Relaxed structures: Sn2GeSi

In Sn2GeSi, every Ge atom was replaced by C or Pb. Each began in the structure of Sn2GeSi, and the atoms and the lattice relaxed within its symmetry.

Sn2CSi (R3m), relaxed in PBE (GPAW):
{"group": "R3m", "cell": {"a": 3.92, "c": 19.712}, "sites": [["C", "3a", 0, 0, 0.7418], ["Si", "3a", 0, 0, 0.6456], ["Sn", "3a", 0, 0, 0.1085], ["Sn", "3a", 0, 0, 0.2541]]}

Sn2PbSi (R3m), held on the lattice of Sn2GeSi, relaxed in PBE (GPAW):
{"group": "R3m", "cell": {"a": 4.335, "c": 21.236}, "sites": [["Pb", "3a", 0, 0, 0.2572], ["Si", "3a", 0, 0, 0.3782], ["Sn", "3a", 0, 0, 0.7432], ["Sn", "3a", 0, 0, 0.8713]]}
